Relaxed structures: Sc2InAl2N5

Biaxial strain was applied to Sc2InAl2N5 in the (001) plane. Positive strain is tensile. Indices refer to the conventional cell of the ordered crystal (C2/m). The atoms and the rest of the lattice relaxed, so that the only stress is the imposed one.

Sc2InAl2N5 (C2/m), -1% biaxial strain in the (001) plane, relaxed in r2SCAN:
{"group": "C2/m", "cell": {"a": 10.05, "b": 3.076, "c": 7.629, "beta": 118.99}, "sites": [["Al", "4i", 0.1029, 0.5, 0.905], ["In", "2c", 0, 0, 0.5], ["N", "2a", 0, 0, 0], ["N", "4i", 0.0947, 0.5, 0.3797], ["N", "4i", 0.2014, 0, 0.8241], ["Sc", "4i", 0.1969, 0, 0.2874]]}

Sc2InAl2N5 (C2/m), -1% biaxial strain in the (001) plane, relaxed in PBEsol:
{"group": "C2/m", "cell": {"a": 10.006, "b": 3.067, "c": 7.605, "beta": 118.9}, "sites": [["Al", "4i", 0.1017, 0.5, 0.9051], ["In", "2c", 0, 0, 0.5], ["N", "2a", 0, 0, 0], ["N", "4i", 0.0962, 0.5, 0.3801], ["N", "4i", 0.201, 0, 0.8236], ["Sc", "4i", 0.1984, 0, 0.2884]]}

Sc2InAl2N5 (C2/m), +1% biaxial strain in the (001) plane, relaxed in r2SCAN:
{"group": "C2/m", "cell": {"a": 10.253, "b": 3.138, "c": 7.625, "beta": 120.26}, "sites": [["Al", "4i", 0.1032, 0.5, 0.9034], ["In", "2c", 0, 0, 0.5], ["N", "2a", 0, 0, 0], ["N", "4i", 0.0936, 0.5, 0.379], ["N", "4i", 0.2025, 0, 0.8235], ["Sc", "4i", 0.196, 0, 0.2878]]}

Sc2InAl2N5 (C2/m), +1% biaxial strain in the (001) plane, relaxed in PBEsol:
{"group": "C2/m", "cell": {"a": 10.208, "b": 3.129, "c": 7.597, "beta": 120.1}, "sites": [["Al", "4i", 0.1019, 0.5, 0.9036], ["In", "2c", 0, 0, 0.5], ["N", "2a", 0, 0, 0], ["N", "4i", 0.0953, 0.5, 0.3794], ["N", "4i", 0.2021, 0, 0.8229], ["Sc", "4i", 0.1976, 0, 0.289]]}

Sc2InAl2N5 (C2/m), +2% biaxial strain in the (001) plane, relaxed in r2SCAN:
{"group": "C2/m", "cell": {"a": 10.355, "b": 3.169, "c": 7.631, "beta": 120.91}, "sites": [["Al", "4i", 0.1035, 0.5, 0.9027], ["In", "2c", 0, 0, 0.5], ["N", "2a", 0, 0, 0], ["N", "4i", 0.093, 0.5, 0.3786], ["N", "4i", 0.2031, 0, 0.8232], ["Sc", "4i", 0.1956, 0, 0.2881]]}

Sc2InAl2N5 (C2/m), +2% biaxial strain in the (001) plane, relaxed in PBEsol:
{"group": "C2/m", "cell": {"a": 10.31, "b": 3.16, "c": 7.601, "beta": 120.73}, "sites": [["Al", "4i", 0.1021, 0.5, 0.903], ["In", "2c", 0, 0, 0.5], ["N", "2a", 0, 0, 0], ["N", "4i", 0.0948, 0.5, 0.3791], ["N", "4i", 0.2026, 0, 0.8227], ["Sc", "4i", 0.1973, 0, 0.2893]]}

Sc2InAl2N5 (C2/m), +2% biaxial strain in the (001) plane, other dimensions held, relaxed in r2SCAN:
{"group": "C2/m", "cell": {"a": 10.354, "b": 3.169, "c": 7.662, "beta": 120.1}, "sites": [["Al", "4i", 0.1042, 0.5, 0.9028], ["In", "2c", 0, 0, 0.5], ["N", "2a", 0, 0, 0], ["N", "4i", 0.0926, 0.5, 0.3783], ["N", "4i", 0.2032, 0, 0.8235], ["Sc", "4i", 0.194, 0, 0.2863]]}

Sc2InAl2N5 (C2/m), +2% biaxial strain in the (001) plane, other dimensions held, relaxed in PBEsol:
{"group": "C2/m", "cell": {"a": 10.309, "b": 3.16, "c": 7.636, "beta": 119.98}, "sites": [["Al", "4i", 0.1027, 0.5, 0.9031], ["In", "2c", 0, 0, 0.5], ["N", "2a", 0, 0, 0], ["N", "4i", 0.0945, 0.5, 0.3789], ["N", "4i", 0.2027, 0, 0.8229], ["Sc", "4i", 0.1958, 0, 0.2876]]}
